Relaxed structures: Ta2MoCo9

Biaxial strain was applied to Ta2MoCo9 in the (0001) plane. Positive strain is tensile. The atoms and the rest of the lattice relaxed, so that the only stress is the imposed one.

Ta2MoCo9 (R3m), -1.6% biaxial strain in the (0001) plane, relaxed in PBEsol (VASP):
{"group": "R3m", "cell": {"a": 4.985, "c": 18.584}, "sites": [["Co", "9b", 0.0035, 0.5018, 0.9989], ["Co", "9b", 0.0175, 0.5088, 0.2231], ["Co", "9b", 0.1736, 0.3472, 0.1115], ["Mo", "3a", 0, 0, 0.2189], ["Ta", "3a", 0, 0, 0.0002], ["Ta", "3a", 0, 0, 0.7804]]}

Ta2MoCo9 (R3m), -0.8% biaxial strain in the (0001) plane, relaxed in PBEsol (VASP):
{"group": "R3m", "cell": {"a": 5.026, "c": 18.492}, "sites": [["Co", "9b", 0.0143, 0.5071, 0.2218], ["Co", "9b", 0.1686, 0.3372, 0.3344], ["Co", "9b", 0.1759, 0.3517, 0.1102], ["Mo", "3a", 0, 0, 0.7812], ["Ta", "3a", 0, 0, 0.2195], ["Ta", "3a", 0, 0, 0.9999]]}

Ta2MoCo9 (R3m), +0.8% biaxial strain in the (0001) plane, relaxed in PBEsol (VASP):
{"group": "R3m", "cell": {"a": 5.107, "c": 18.309}, "sites": [["Co", "9b", 0.0048, 0.5024, 0.9989], ["Co", "9b", 0.0202, 0.5101, 0.2231], ["Co", "9b", 0.1742, 0.3485, 0.1115], ["Mo", "3a", 0, 0, 0.2187], ["Ta", "3a", 0, 0, 0.7808], ["Ta", "3a", 0, 0, 0]]}

Ta2MoCo9 (R3m), +1.6% biaxial strain in the (0001) plane, relaxed in PBEsol (VASP):
{"group": "R3m", "cell": {"a": 5.147, "c": 18.216}, "sites": [["Co", "9b", 0.0053, 0.5026, 0.999], ["Co", "9b", 0.0211, 0.5105, 0.2231], ["Co", "9b", 0.1744, 0.3489, 0.1115], ["Mo", "3a", 0, 0, 0.2186], ["Ta", "3a", 0, 0, 0.781], ["Ta", "3a", 0, 0, 0.9999]]}

Ta2MoCo9 (R3m), +1.6% biaxial strain in the (0001) plane, other dimensions held, relaxed in PBEsol (VASP):
{"group": "R3m", "cell": {"a": 5.147, "c": 18.401}, "sites": [["Co", "9b", 0.0051, 0.5025, 0.9989], ["Co", "9b", 0.0206, 0.5103, 0.2231], ["Co", "9b", 0.1743, 0.3485, 0.1115], ["Mo", "3a", 0, 0, 0.2186], ["Ta", "3a", 0, 0, 0.7809], ["Ta", "3a", 0, 0, 0.9999]]}
